Computed properties of CeFeO3 (Pm-3m)

CeFeO3 was modelled from LaCrO3 (Pm-3m) by replacing La by Ce, then replacing Cr by Fe.

How was it computed?
GPAW relaxed the cell in PBEsol, with GPAW's PBE PAW data sets, plane waves to 800 eV, Gaussian smearing of 0.1 eV. That geometry also served for r2SCAN (VASP). A copy was also relaxed with PBEsol+U (VASP; U = 3.5 eV on Cr d, U = 4.5 eV on Mn d, U = 5.3 eV on Fe d, U = 4.5 eV on Ce f) and the machine-learned potential MACE-MPA-0.

Computing times, on virtual CPUs of a shared server
Method | k-points | One run
PBEsol (GPAW) | 10×10×10 | 74 s on 8 CPUs
PBEsol+U (VASP) | 10×10×10 | not given
r2SCAN (VASP) | 10×10×10 | not given
MACE-MPA-0 | n/a | under 1 s on 1 CPU
One run is the wall time to compute the 5-atom cell from scratch, at fixed geometry with those k-points, plus any analysis of its bands, orbitals and charges, which differs between methods.

A machine-learned potential finds that this structure, once disturbed, distorts and gains at least 279 meV per atom. The density of states is a broadened average over interpolated bands, and can be 20% or more from the value at the Fermi level itself. The orbitals' densities at the program's own Fermi level add up to more than the PBEsol density of states. Two such values in three are over 10% too low, and some by half. PBEsol often misses the gap of magnetic compounds like this one. The spins were started parallel, and another order may lie lower.

Where are the atoms?
Cubic, Pm-3m (No. 221), with a = 3.777 Å
O 3d (0, 0, 1/2)
Fe 1a (0, 0, 0)
Ce 1b (1/2, 1/2, 1/2)

What does the calculation predict?
Property | Method and value
Formation energy (eV/atom) | PBEsol gives −2.294
Spin moment per atom (μB) | PBEsol gives 0.58, PBEsol+U gives 1.18, r2SCAN gives 0.86
Volume per atom (Å³) | PBEsol gives 10.78, MACE-MPA-0 gives 12.09
Bulk modulus (GPa) | MACE-MPA-0 gives 176
Density of states at E_F (states/eV per atom) | PBEsol gives 1.77, PBEsol+U gives 1.37, r2SCAN gives 1.63

It has no band gap in PBEsol, and the states at the Fermi level are mainly Ce f and Fe d.

What is known of its stability?
At 0 K, MACE-MPA-0 finds it unstable, with imaginary vibration at the zone centre (down to 100i cm⁻¹).